Crystal record: KRb3Ge2As4 (Cm)

This crystal was built from Rb2GeAs2 (Ibam) by replacing 25% of the Rb by K in an ordered pattern.

Method
Structure relaxed by HSE06 in our DFT code. Also run on that structure: G0W0@r2SCAN (VASP). Relaxed separately: r2SCAN (our DFT code).

Computing times, on virtual CPUs of a shared AMD EPYC server
Method | k-points | One run
HSE06 (our DFT code) | 3×3×3 | 1.8 min on 2 CPUs
r2SCAN (our DFT code) | 5×5×5 | 3 min on 1 CPU
rSCAN (GPAW) | 5×5×5 | not given
G0W0@r2SCAN (VASP) | 3×3×3 | not given
evGW0@r2SCAN (VASP) | 2×2×2 | not given
One run is the wall time to compute the 10-atom cell from scratch, at fixed geometry with those k-points, plus any analysis of its bands, orbitals and charges, which differs between methods. Semilocal runs correct the energies, forces and stresses of HSE06 (our DFT code) for a coarse k-mesh, and a single run's time leaves them out.

The G0W0@r2SCAN gap is rough, as its basis and k-mesh aren't fully converged. The HSE06 k-mesh is coarse, which can put its gap about 0.05 eV off.

Structure
The crystal is monoclinic (Cm). Its primitive cell in fractional coordinates:
a, b, c = 8.504, 8.504, 8.47 Å; α, β, γ = 129.03°, 70.99°, 134.2°
Ge 0.7498 0.7493 0.9995
Ge 0.2502 0.2497 0.9995
As 0.6016 0.6621 0.2637
As 0.3999 0.3366 0.7366
As 0.9015 0.1652 0.0667
As 0.0954 0.829 0.9244
K 0.8581 0.6735 0.5316
Rb 0.1436 0.3335 0.477
Rb 0.6434 0.1647 0.8081
Rb 0.3566 0.8365 0.1931

Properties
Property | Method and value
Band gap (eV) | HSE06 gives 1.57, G0W0@r2SCAN gives 1.91, r2SCAN gives 1.17
Formation energy (eV/atom) | HSE06 gives −0.459, r2SCAN gives −0.524
Volume per atom (Å³) | HSE06 gives 33.40, r2SCAN gives 33.12
Harmonic-mean electron mass (m_e) | r2SCAN gives 1.055
Harmonic-mean hole mass (m_e) | r2SCAN gives 0.99

In HSE06 the gap is indirect. The self-consistent evGW0@r2SCAN in the program VASP gives a band gap of 1.96 eV. Local-orbital AM05 in the program SIESTA disagrees on the harmonic-mean electron mass, giving 0.172 m_e.

Stability
At 0 K, HSE06 finds no imaginary vibration at the zone centre.